Relaxed structures: BaPd2P4

In BaPd2P4, a fraction x of the Pd atoms was replaced by Ni. Every composition used one cell of 14 atoms with 4 of these sites, and the atoms and the lattice relaxed.

BaPd2P4 (I4/mmm), relaxed in r2SCAN:
{"group": "I4/mmm", "cell": {"a": 6.83, "c": 5.986}, "sites": [["Ba", "2a", 0, 0, 0], ["P", "8j", 0, 0.2274, 0.5], ["Pd", "4d", 0, 0.5, 0.25]]}

BaPd2P4 (I4/mmm), relaxed in PBEsol:
{"group": "I4/mmm", "cell": {"a": 6.791, "c": 5.895}, "sites": [["Ba", "2a", 0, 0, 0], ["P", "8j", 0, 0.2284, 0.5], ["Pd", "4d", 0, 0.5, 0.25]]}

BaPd2P4 (I4/mmm), relaxed in HSE06:
{"group": "I4/mmm", "cell": {"a": 6.838, "c": 5.943}, "sites": [["Ba", "2a", 0, 0, 0], ["P", "8j", 0, 0.2251, 0.5], ["Pd", "4d", 0, 0.5, 0.25]]}

BaPd2P4 (I4/mmm), relaxed in HISS+SOC:
{"group": "I4/mmm", "cell": {"a": 6.828, "c": 5.922}, "sites": [["Ba", "2a", 0, 0, 0], ["P", "8j", 0, 0.2234, 0.5], ["Pd", "4d", 0, 0.5, 0.25]]}

Ba2NiPd3P8 (P-4m2), relaxed in PBEsol:
{"group": "P-4m2", "cell": {"a": 6.694, "c": 5.886}, "sites": [["Ba", "2g", 0, 0.5, 0.2409], ["Ni", "1c", 0.5, 0.5, 0.5], ["P", "4j", 0, 0.273, 0.7449], ["P", "4k", 0.2389, 0.5, 0.7309], ["Pd", "1a", 0, 0, 0], ["Pd", "1b", 0.5, 0.5, 0], ["Pd", "1d", 0, 0, 0.5]]}

Ba2NiPd3P8 (P-4m2), relaxed in HSE06:
{"group": "P-4m2", "cell": {"a": 6.756, "c": 5.885}, "sites": [["Ba", "2g", 0, 0.5, 0.2387], ["Ni", "1c", 0.5, 0.5, 0.5], ["P", "4j", 0, 0.2762, 0.7416], ["P", "4k", 0.234, 0.5, 0.7295], ["Pd", "1a", 0, 0, 0], ["Pd", "1b", 0.5, 0.5, 0], ["Pd", "1d", 0, 0, 0.5]]}

Ba2NiPd3P8 (P-4m2), relaxed in HISS+SOC:
{"group": "P-4m2", "cell": {"a": 6.738, "c": 5.872}, "sites": [["Ba", "2g", 0, 0.5, 0.2377], ["Ni", "1c", 0.5, 0.5, 0.5], ["P", "4j", 0, 0.2775, 0.7403], ["P", "4k", 0.2324, 0.5, 0.7285], ["Pd", "1a", 0, 0, 0], ["Pd", "1b", 0.5, 0.5, 0], ["Pd", "1d", 0, 0, 0.5]]}

BaNiPdP4 (I-4m2), relaxed in r2SCAN:
{"group": "I-4m2", "cell": {"a": 6.637, "c": 5.939}, "sites": [["Ba", "2a", 0, 0, 0], ["Ni", "2c", 0, 0.5, 0.25], ["P", "8i", 0, 0.2369, 0.4862], ["Pd", "2d", 0, 0.5, 0.75]]}

BaNiPdP4 (I-4m2), relaxed in PBEsol:
{"group": "I-4m2", "cell": {"a": 6.603, "c": 5.859}, "sites": [["Ba", "2a", 0, 0, 0], ["Ni", "2c", 0, 0.5, 0.25], ["P", "8i", 0, 0.2372, 0.4854], ["Pd", "2d", 0, 0.5, 0.75]]}

BaNiPdP4 (I-4m2), relaxed in HSE06:
{"group": "I-4m2", "cell": {"a": 6.636, "c": 5.895}, "sites": [["Ba", "2a", 0, 0, 0], ["Ni", "2c", 0, 0.5, 0.25], ["P", "8i", 0, 0.2346, 0.4866], ["Pd", "2d", 0, 0.5, 0.75]]}

BaNiPdP4 (I-4m2), relaxed in HISS+SOC:
{"group": "I-4m2", "cell": {"a": 6.646, "c": 5.828}, "sites": [["Ba", "2a", 0, 0, 0], ["Ni", "2c", 0, 0.5, 0.25], ["P", "8i", 0, 0.2316, 0.4874], ["Pd", "2d", 0, 0.5, 0.75]]}

Ba2Ni3PdP8 (P-4m2), relaxed in PBEsol:
{"group": "P-4m2", "cell": {"a": 6.541, "c": 5.79}, "sites": [["Ba", "2g", 0, 0.5, 0.2399], ["Ni", "1a", 0, 0, 0], ["Ni", "1c", 0.5, 0.5, 0.5], ["Ni", "1d", 0, 0, 0.5], ["P", "4j", 0, 0.2533, 0.7455], ["P", "4k", 0.2347, 0.5, 0.7305], ["Pd", "1b", 0.5, 0.5, 0]]}

Ba2Ni3PdP8 (P-4m2), relaxed in HSE06:
{"group": "P-4m2", "cell": {"a": 6.564, "c": 5.827}, "sites": [["Ba", "2g", 0, 0.5, 0.2385], ["Ni", "1a", 0, 0, 0], ["Ni", "1c", 0.5, 0.5, 0.5], ["Ni", "1d", 0, 0, 0.5], ["P", "4j", 0, 0.2557, 0.7432], ["P", "4k", 0.2332, 0.5, 0.7291], ["Pd", "1b", 0.5, 0.5, 0]]}

Ba2Ni3PdP8 (P-4m2), relaxed in HISS+SOC:
{"group": "P-4m2", "cell": {"a": 6.54, "c": 5.805}, "sites": [["Ba", "2g", 0, 0.5, 0.2377], ["Ni", "1a", 0, 0, 0], ["Ni", "1c", 0.5, 0.5, 0.5], ["Ni", "1d", 0, 0, 0.5], ["P", "4j", 0, 0.257, 0.7422], ["P", "4k", 0.232, 0.5, 0.7282], ["Pd", "1b", 0.5, 0.5, 0]]}

BaNi2P4 (I4/mmm), relaxed in r2SCAN:
{"group": "I4/mmm", "cell": {"a": 6.509, "c": 5.789}, "sites": [["Ba", "2a", 0, 0, 0], ["Ni", "4d", 0, 0.5, 0.25], ["P", "8j", 0, 0.2444, 0.5]]}

BaNi2P4 (I4/mmm), relaxed in PBEsol:
{"group": "I4/mmm", "cell": {"a": 6.477, "c": 5.724}, "sites": [["Ba", "2a", 0, 0, 0], ["Ni", "4d", 0, 0.5, 0.25], ["P", "8j", 0, 0.2443, 0.5]]}

BaNi2P4 (I4/mmm), relaxed in HSE06:
{"group": "I4/mmm", "cell": {"a": 6.493, "c": 5.761}, "sites": [["Ba", "2a", 0, 0, 0], ["Ni", "4d", 0, 0.5, 0.25], ["P", "8j", 0, 0.2425, 0.5]]}

BaNi2P4 (I4/mmm), relaxed in HISS+SOC:
{"group": "I4/mmm", "cell": {"a": 6.465, "c": 5.739}, "sites": [["Ba", "2a", 0, 0, 0], ["Ni", "4d", 0, 0.5, 0.25], ["P", "8j", 0, 0.2416, 0.5]]}
